Relaxed structures: Al2NP

One point defect at a time was put into Al2NP: N vacancy; P vacancy; P interstitial. The perfect cell has 28 atoms. Its lattice was held, and the atoms relaxed.

A neutral N vacancy in Al2NP (R3m), 28-atom cell, spin-polarized, relaxed in PBE (GPAW):
{"group": "R3", "cell": {"a": 9.224, "c": 17.498}, "sites": [["Al", "3a", 0, 0, 0.291], ["Al", "3a", 0, 0, 0.7337], ["Al", "9b", 0.0467, 0.2384, 0.9278], ["Al", "9b", 0.0565, 0.2743, 0.398], ["Al", "9b", 0.1402, 0.7137, 0.2604], ["Al", "9b", 0.1427, 0.7076, 0.737], ["N", "9b", 0.0357, 0.2258, 0.0377], ["N", "9b", 0.1445, 0.7044, 0.3706], ["P", "3a", 0, 0, 0.8679], ["P", "9b", 0.0474, 0.2365, 0.5321], ["P", "9b", 0.1546, 0.7128, 0.8742]]}

A neutral P vacancy in Al2NP (R3m), 28-atom cell, spin-polarized, relaxed in PBE (GPAW):
{"group": "R3", "cell": {"a": 9.224, "c": 17.498}, "sites": [["Al", "3a", 0, 0, 0.1192], ["Al", "3a", 0, 0, 0.5911], ["Al", "9b", 0.0368, 0.1951, 0.7874], ["Al", "9b", 0.0454, 0.2391, 0.2579], ["Al", "9b", 0.1415, 0.7145, 0.5933], ["Al", "9b", 0.1495, 0.7273, 0.1179], ["N", "3a", 0, 0, 0.2291], ["N", "9b", 0.0476, 0.2353, 0.897], ["N", "9b", 0.1447, 0.7178, 0.2278], ["P", "9b", 0.0638, 0.2541, 0.394], ["P", "9b", 0.1461, 0.7315, 0.7288]]}

A neutral P interstitial in Al2NP (R3m), 28-atom cell, spin-polarized, relaxed in PBE (GPAW):
29
Lattice="3.4865 -5.8325 -4.0262 1.7432 -5.833 5.032 -5.2297 -5.8327 -1.0068" pbc="T T T"
Al 3.493 -6.041 -3.642
N 0.14 -8.003 -3.475
P -1.903 -10.743 -2.683
Al -1.668 -8.458 -2.664
Al 1.829 -8.413 -2.53
Al 0.004 -11.592 -1.862
P -0.021 -5.02 -1.634
P 0.013 -13.94 -1.091
N -1.646 -8.011 -0.778
Al -1.708 -6.124 -0.569
N 1.664 -7.949 -0.528
Al 1.704 -6.037 -0.536
Al -3.483 -8.483 -0.087
N -0.077 -2.106 0.247
P 0.016 -10.881 0.339
P 3.444 -10.874 0.41
Al -0.058 -8.53 0.378
Al 3.106 -8.561 0.688
P -1.594 -4.873 1.348
Al -1.732 -11.88 1.394
Al 1.74 -11.946 1.402
N -3.427 -7.452 1.387
N -1.853 -13.777 1.537
P 1.742 -4.956 1.457
N 0.062 -7.975 2.41
Al -0.012 -6.066 2.426
P -1.671 -10.899 3.448
Al 1.707 -8.481 3.416
Al -1.343 -8.587 3.708
